Hf5ZrCo2 (Cm)

This crystal was built from Zr3Co (Cmcm) by replacing 83.3% of the Zr by Hf in an ordered pattern.

How was it computed?
We optimised the atoms and lattice with plane-wave r2SCAN in our DFT code, keeping the symmetry. For comparison we relaxed it with the hybrid HSE06 (our DFT code), PBEsol (our DFT code) and the machine-learned potential SevenNet-l3i5.

Computing times, on virtual CPUs of a shared AMD EPYC server
Method | k-points | One run
r2SCAN (our DFT code) | 12×12×4 | 2.9 min on 2 CPUs
r2SCAN (VASP) | 12×12×4 | not given
PBEsol (our DFT code) | 12×12×4 | 1.9 min on 2 CPUs
OFR2 (VASP) | 12×12×4 | not given
r2SCAN+rVV10 (our DFT code) | 12×12×4 | 2 min on 2 CPUs
HSE06 (our DFT code) | 10×10×3 | 2.3 min on 12 CPUs
HSE12s (our DFT code) | 10×10×3 | 2.5 min on 12 CPUs
SevenNet-l3i5 | n/a | under 1 s on 1 CPU
One run is the wall time to compute the 8-atom cell from scratch, at fixed geometry with those k-points, plus any analysis of its bands, orbitals and charges, which differs between methods.

The properties listed below are for a state with no moment on Co. HSE06 tends to make a metal's bands too wide and its moments too large, so a GGA is often nearer to measurement. The density of states is a broadened average over interpolated bands, and can be 20% or more from the value at the Fermi level itself. The k-mesh alone can make changes of about 3% in the density of states, so its trend here is hardly resolved.

Where are the atoms?
data_Hf5ZrCo2
_symmetry_space_group_name_H-M 'Cm'
_symmetry_Int_Tables_number 8
_cell_length_a 10.772
_cell_length_b 3.211
_cell_length_c 8.885
_cell_angle_alpha 90
_cell_angle_beta 90.38
_cell_angle_gamma 90
loop_
_atom_site_label
_atom_site_fract_x
_atom_site_fract_y
_atom_site_fract_z
Co1 0.7722 0 0.7475
Co2 0.2289 0 0.2525
Hf1 0.0787 0 0.748
Hf2 0.9197 0 0.2529
Hf3 0.3655 0 0.9389
Zr1 0.6342 0 0.059
Hf4 0.6355 0 0.4412
Hf5 0.3652 0 0.5601

What is known of its stability?
At 0 K, SevenNet-l3i5 finds no imaginary vibration in a supercell of 64 atoms.

What does the calculation predict?
Property | r2SCAN | HSE06 | PBEsol | SevenNet-l3i5
Formation energy (eV/atom) | −0.153 | −0.039 | −0.231 | −0.273
Volume per atom (Å³) | 19.20 | 19.49 | 18.55 | 19.35
Bulk modulus (GPa) | n/a | n/a | n/a | 118
Density of states within 0.4 eV of E_F (states/eV per atom) | 1.12 | 0.87 | 1.14 | n/a

It has no band gap in r2SCAN. It has none in HSE06 or HSE12s either.